Relaxed structures: Y5Ir4Ni

Films of Y5Ir4Ni with (110) faces were cut to different thicknesses. Each has the bulk's composition, and bare surfaces. The in-plane lattice was held at the bulk's, and all atoms relaxed.

Y5Ir4Ni (P4/mmm), relaxed in r2SCAN+rVV10:
{"group": "P4/mmm", "cell": {"a": 3.345, "c": 17.473}, "sites": [["Ir", "2h", 0.5, 0.5, 0.1007], ["Ir", "2h", 0.5, 0.5, 0.3029], ["Ni", "1d", 0.5, 0.5, 0.5], ["Y", "1a", 0, 0, 0], ["Y", "2g", 0, 0, 0.201], ["Y", "2g", 0, 0, 0.4012]]}

The (110) surface of Y5Ir4Ni (P4/mmm), 4.7 Å film, relaxed in r2SCAN:
20
Lattice="17.5382 0 0 0 4.7508 0 0 0 15.3569" pbc="T T F"
Y 0 2.375 6.394
Y 3.414 2.375 6.395
Y 6.814 2.375 6.412
Y 10.724 2.375 6.412
Y 14.124 2.375 6.395
Ir 1.708 0 6.736
Ir 5.15 0 6.74
Ir 12.388 0 6.74
Ir 15.831 0 6.736
Ni 8.769 0 7.23
Ni 8.769 2.375 8.127
Ir 1.708 2.375 8.621
Ir 5.15 2.375 8.617
Ir 12.388 2.375 8.617
Ir 15.831 2.375 8.621
Y 6.814 0 8.945
Y 10.724 0 8.945
Y 0 0 8.963
Y 3.414 0 8.962
Y 14.124 0 8.962

The (110) surface of Y5Ir4Ni (P4/mmm), 4.7 Å film, relaxed in PBEsol:
20
Lattice="17.3258 0 0 0 4.7138 0 0 0 15.3569" pbc="T T F"
Y 0 2.357 6.391
Y 3.393 2.357 6.396
Y 6.767 2.357 6.413
Y 10.559 2.357 6.413
Y 13.933 2.357 6.396
Ir 1.693 0 6.765
Ir 5.112 0 6.765
Ir 12.214 0 6.765
Ir 15.632 0 6.765
Ni 8.663 0 7.181
Ni 8.663 2.357 8.176
Ir 1.693 2.357 8.592
Ir 5.112 2.357 8.592
Ir 12.214 2.357 8.592
Ir 15.632 2.357 8.592
Y 6.767 0 8.944
Y 10.559 0 8.944
Y 0 0 8.966
Y 3.393 0 8.961
Y 13.933 0 8.961

The (110) surface of Y5Ir4Ni (P4/mmm), 4.7 Å film, relaxed in r2SCAN+rVV10:
20
Lattice="17.4725 0 0 0 4.731 0 0 0 15.3569" pbc="T T F"
Y 0 2.366 6.385
Y 3.406 2.366 6.387
Y 6.799 2.366 6.407
Y 10.674 2.366 6.407
Y 14.067 2.366 6.387
Ir 1.702 0 6.744
Ir 5.133 0 6.747
Ir 12.34 0 6.747
Ir 15.77 0 6.744
Ni 8.736 0 7.215
Ni 8.736 2.366 8.142
Ir 1.702 2.366 8.612
Ir 5.133 2.366 8.61
Ir 12.34 2.366 8.61
Ir 15.77 2.366 8.612
Y 0 0 8.972
Y 3.406 0 8.97
Y 6.799 0 8.95
Y 10.674 0 8.95
Y 14.067 0 8.97

The (110) surface of Y5Ir4Ni (P4/mmm), 7.1 Å film, relaxed in r2SCAN:
30
Lattice="17.5382 0 0 0 4.7508 0 0 0 17.7138" pbc="T T F"
Y 0 2.375 6.375
Y 3.463 2.375 6.366
Y 6.912 2.375 6.439
Y 10.626 2.375 6.439
Y 14.075 2.375 6.366
Ir 1.741 0 6.618
Ir 5.269 0 6.637
Ir 12.27 0 6.637
Ir 15.797 0 6.618
Ni 8.769 0 6.798
Y 0 0 8.857
Y 3.473 0 8.857
Y 6.962 0 8.857
Y 10.577 0 8.857
Y 14.065 0 8.857
Ir 1.748 2.375 8.857
Ir 5.242 2.375 8.857
Ni 8.769 2.375 8.857
Ir 12.296 2.375 8.857
Ir 15.79 2.375 8.857
Ni 8.769 0 10.916
Ir 1.741 0 11.096
Ir 5.269 0 11.077
Ir 12.27 0 11.077
Ir 15.797 0 11.096
Y 0 2.375 11.339
Y 3.463 2.375 11.348
Y 6.912 2.375 11.275
Y 10.626 2.375 11.275
Y 14.075 2.375 11.348

The (110) surface of Y5Ir4Ni (P4/mmm), 7.1 Å film, relaxed in PBEsol:
30
Lattice="17.3258 0 0 0 4.7138 0 0 0 17.7138" pbc="T T F"
Y 0 2.357 6.396
Y 3.427 2.357 6.387
Y 13.899 2.357 6.387
Y 6.839 2.357 6.459
Y 10.487 2.357 6.459
Ir 1.72 0 6.643
Ir 15.605 0 6.643
Ir 5.208 0 6.665
Ir 12.117 0 6.665
Ni 8.663 0 6.801
Y 0 0 8.857
Y 3.437 0 8.857
Y 6.896 0 8.857
Y 10.43 0 8.857
Y 13.889 0 8.857
Ir 1.729 2.357 8.857
Ir 5.185 2.357 8.857
Ni 8.663 2.357 8.857
Ir 12.141 2.357 8.857
Ir 15.596 2.357 8.857
Ni 8.663 0 10.913
Ir 5.208 0 11.049
Ir 12.117 0 11.049
Ir 1.72 0 11.071
Ir 15.605 0 11.071
Y 0 2.357 11.318
Y 3.427 2.357 11.327
Y 6.839 2.357 11.255
Y 10.487 2.357 11.255
Y 13.899 2.357 11.327

The (110) surface of Y5Ir4Ni (P4/mmm), 7.1 Å film, relaxed in r2SCAN+rVV10:
30
Lattice="17.4725 0 0 0 4.731 0 0 0 17.7138" pbc="T T F"
Y 0 2.366 6.373
Y 3.453 2.366 6.364
Y 6.892 2.366 6.437
Y 10.581 2.366 6.437
Y 14.019 2.366 6.364
Ir 1.734 0 6.626
Ir 5.247 0 6.646
Ir 12.225 0 6.646
Ir 15.738 0 6.626
Ni 8.736 0 6.801
Y 0 0 8.857
Y 3.461 0 8.857
Y 6.941 0 8.857
Y 10.532 0 8.857
Y 14.011 0 8.857
Ir 1.741 2.366 8.857
Ir 5.222 2.366 8.857
Ni 8.736 2.366 8.857
Ir 12.251 2.366 8.857
Ir 15.731 2.366 8.857
Ni 8.736 0 10.913
Ir 1.734 0 11.088
Ir 5.247 0 11.068
Ir 12.225 0 11.068
Ir 15.738 0 11.088
Y 0 2.366 11.341
Y 3.453 2.366 11.349
Y 6.892 2.366 11.277
Y 10.581 2.366 11.277
Y 14.019 2.366 11.349

The (110) surface of Y5Ir4Ni (P4/mmm), 9.4 Å film, relaxed in r2SCAN+rVV10:
40
Lattice="17.4725 0 0 0 4.731 0 0 0 20.0707" pbc="T T F"
Y 0 2.366 6.333
Y 3.45 2.366 6.34
Y 14.023 2.366 6.34
Y 6.864 2.366 6.392
Y 10.609 2.366 6.392
Ir 1.734 0 6.65
Ir 5.233 0 6.681
Ir 12.239 0 6.681
Ir 15.738 0 6.65
Ni 8.736 0 6.906
Ni 8.736 2.366 8.422
Ir 1.735 2.366 8.75
Ir 5.226 2.366 8.777
Ir 12.247 2.366 8.777
Ir 15.738 2.366 8.75
Y 0 0 8.85
Y 3.456 0 8.854
Y 6.945 0 8.878
Y 10.527 0 8.878
Y 14.017 0 8.854
Y 0 2.366 11.22
Y 3.456 2.366 11.217
Y 6.945 2.366 11.192
Y 10.527 2.366 11.192
Y 14.017 2.366 11.217
Ir 1.735 0 11.32
Ir 5.226 0 11.294
Ir 12.247 0 11.294
Ir 15.738 0 11.32
Ni 8.736 0 11.649
Ni 8.736 2.366 13.165
Ir 1.734 2.366 13.421
Ir 5.233 2.366 13.39
Ir 12.239 2.366 13.39
Ir 15.738 2.366 13.421
Y 0 0 13.737
Y 3.45 0 13.731
Y 6.864 0 13.679
Y 10.609 0 13.679
Y 14.023 0 13.731
